Crystal record: V3AgO6 (P2)

The starting structure is that of NaCo3O6 (P2), with Co replaced by V, and Na replaced by Ag.

VASP relaxed the atoms and the lattice in PBE+U, with PBE PAW potentials (O, V_pv, Ag), a 520 eV cutoff, Gaussian smearing of 0.05 eV, U = 3.25 eV on V d and 5×3×4 k-points along the computed cell's own vectors. r2SCAN was run once at that geometry, with no U, from the same starting spins. The spins are collinear and spin–orbit coupling is left out, so no moment has an orbital part. An atom's moment is the part within a sphere round it, so the atoms' moments needn't add up to the cell's. In a test, such moments on V to Ni lay typically 0.2 to 0.4 μB from measured ordered moments. In a test, a search of spin orders like the one below ended with antiparallel spins for three in four known antiferromagnets, and with parallel ones for seven in eight ferromagnets.

Computing times, on virtual CPUs of a shared server
Method | k-points | Work | Runs | Total CPU time
PBE+U (VASP) | 5×3×4 | 1 cell of 20 atoms, relaxed | 7 | 10 h
r2SCAN (VASP) | 5×3×4 | 1 cell of 20 atoms, fixed geometry | 1 | 3.6 h
A total includes any relaxation, mostly from another method's geometry, and further runs for band edges, spin states, other properties or references, whose cells and meshes can differ.

The atoms moved far, or the cell changed much in shape, as it relaxed. So its bonds may not be those of the starting structure. The PBE+U formation energy is against the pure elements, each relaxed by the same method but with no U on V. It includes the fitted corrections of Wang et al. (2021) that the Materials Project uses: −0.687 eV for each O and −1.700 eV for each V. In a test on known compounds, such values lay typically 0.05 eV per atom from measured enthalpies, and over 0.18 in one case of ten. It doesn't show whether the crystal is stable against other compounds.

The crystal is monoclinic, P2 (No. 3), with a = 5.133 Å, b = 9.179 Å, c = 6.518 Å, β = 105.2°. These and the sites are of the conventional cell, and the computed one has 20 atoms.

Element | Site | Position | Spin moment in PBE+U (μB) | Spin moment in r2SCAN (μB)
O | 2e | 0.0963, 0.8345, 0.3340 | −0.01 | −0.01
O | 2e | 0.6110, 0.3294, 0.3348 | −0.01 | −0.02
O | 2e | 0.6296, 0.0045, 0.3484 | −0.04 | −0.06
O | 2e | 0.1032, 0.4936, 0.3426 | −0.03 | −0.05
O | 2e | 0.6328, 0.6688, 0.3472 | −0.04 | −0.07
O | 2e | 0.1255, 0.1712, 0.3491 | −0.04 | −0.05
V | 1b | 0, 0.3385, 1/2 | 1.07 | 1.21
V | 1d | 1/2, 0.1645, 1/2 | 1.05 | 1.10
V | 1d | 1/2, 0.5022, 1/2 | 1.85 | 1.64
V | 1d | 1/2, 0.8326, 1/2 | 1.85 | 1.66
V | 1b | 0, 0.6611, 1/2 | 1.08 | 1.23
V | 1b | 0, 0.0006, 1/2 | 1.08 | 1.19
Ag | 1a | 0, 0.8341, 0 | 0.01 | −0.01
Ag | 1c | 1/2, 0.3288, 0 | 0.01 | 0.00

Property | Method and value
Net spin moment of the 20-atom cell | PBE+U gives 8.00 μB, r2SCAN gives 8.00 μB
Formation energy | PBE+U gives −2.113 eV/atom
Volume | PBE+U gives 14.82 Å³ per atom

In PBE+U the state given has parallel spins, and a gap at the computed k-points. Its spins started with sizes of 3 μB on V. The crystal was first relaxed from a start with parallel spins, and two other patterns of signs were then tried at that geometry. The first state is the one given. The nearest other had antiparallel spins that don't cancel, with a net moment of 4.00 μB for this cell, and lay 8 meV per atom of V above it. So small a difference leaves the true order open. The relaxation kept the symmetry of the atoms and their starting spins. Any distortions of under 0.02 Å were then averaged out.